Relaxed structures: CoCdB2

Hydrostatic pressure was applied to CoCdB2. The atoms and the lattice relaxed at each pressure.

CoCdB2 (Amm2), at 2.5 GPa, relaxed in PBEsol (VASP):
{"group": "Amm2", "cell": {"a": 2.932, "b": 2.716, "c": 10.556}, "sites": [["B", "2a", 0, 0, 0.5124], ["B", "2b", 0.5, 0, 0.4334], ["Cd", "2b", 0.5, 0, 0.1834], ["Co", "2a", 0, 0, 0.8708]]}

CoCdB2 (Amm2), at 5 GPa, relaxed in PBEsol (VASP):
{"group": "Amm2", "cell": {"a": 2.923, "b": 2.705, "c": 10.463}, "sites": [["B", "2a", 0, 0, 0.5135], ["B", "2b", 0.5, 0, 0.4332], ["Cd", "2b", 0.5, 0, 0.1829], ["Co", "2a", 0, 0, 0.8704]]}

CoCdB2 (Amm2), at 7.5 GPa, relaxed in PBEsol (VASP):
{"group": "Amm2", "cell": {"a": 2.914, "b": 2.694, "c": 10.381}, "sites": [["B", "2a", 0, 0, 0.5144], ["B", "2b", 0.5, 0, 0.4331], ["Cd", "2b", 0.5, 0, 0.1825], ["Co", "2a", 0, 0, 0.8701]]}
